Relaxed structures: Rb2MgF4

In Rb2MgF4, every Mg atom was replaced by Ca or Zn. Each began in the structure of Rb2MgF4, and the atoms and the lattice relaxed within its symmetry.

Rb2MgF4 (I4/mmm), relaxed in r2SCAN (our DFT code):
{"group": "I4/mmm", "cell": {"a": 4.053, "c": 13.79}, "sites": [["F", "4c", 0, 0.5, 0], ["F", "4e", 0, 0, 0.1446], ["Mg", "2a", 0, 0, 0], ["Rb", "4e", 0, 0, 0.3513]]}

Rb2MgF4 (I4/mmm), relaxed in r2SCAN+D3(BJ) (our DFT code):
{"group": "I4/mmm", "cell": {"a": 4.032, "c": 13.71}, "sites": [["F", "4c", 0, 0.5, 0], ["F", "4e", 0, 0, 0.1452], ["Mg", "2a", 0, 0, 0], ["Rb", "4e", 0, 0, 0.3507]]}

Rb2MgF4 (I4/mmm), relaxed in PBE0 (our DFT code):
{"group": "I4/mmm", "cell": {"a": 4.08, "c": 13.889}, "sites": [["F", "4c", 0, 0.5, 0], ["F", "4e", 0, 0, 0.1438], ["Mg", "2a", 0, 0, 0], ["Rb", "4e", 0, 0, 0.352]]}

Rb2CaF4 (I4/mmm), relaxed in PBEsol (our DFT code):
{"group": "I4/mmm", "cell": {"a": 4.409, "c": 13.952}, "sites": [["Ca", "2a", 0, 0, 0], ["F", "4c", 0, 0.5, 0], ["F", "4e", 0, 0, 0.16], ["Rb", "4e", 0, 0, 0.3528]]}

Rb2CaF4 (I4/mmm), relaxed in r2SCAN+D3(BJ) (our DFT code):
{"group": "I4/mmm", "cell": {"a": 4.397, "c": 13.981}, "sites": [["Ca", "2a", 0, 0, 0], ["F", "4c", 0, 0.5, 0], ["F", "4e", 0, 0, 0.16], ["Rb", "4e", 0, 0, 0.3528]]}

Rb2CaF4 (I4/mmm), relaxed in PBE0 (our DFT code):
{"group": "I4/mmm", "cell": {"a": 4.45, "c": 14.137}, "sites": [["Ca", "2a", 0, 0, 0], ["F", "4c", 0, 0.5, 0], ["F", "4e", 0, 0, 0.1591], ["Rb", "4e", 0, 0, 0.352]]}

Rb2CaF4 (I4/mmm), relaxed in HSE06 (VASP):
{"group": "I4/mmm", "cell": {"a": 4.46, "c": 14.165}, "sites": [["Ca", "2a", 0, 0, 0], ["F", "4c", 0, 0.5, 0], ["F", "4e", 0, 0, 0.1594], ["Rb", "4e", 0, 0, 0.352]]}

Rb2ZnF4 (I4/mmm), relaxed in PBE0 (our DFT code):
{"group": "I4/mmm", "cell": {"a": 4.169, "c": 13.768}, "sites": [["F", "4c", 0, 0.5, 0], ["F", "4e", 0, 0, 0.1463], ["Rb", "4e", 0, 0, 0.3543], ["Zn", "2a", 0, 0, 0]]}
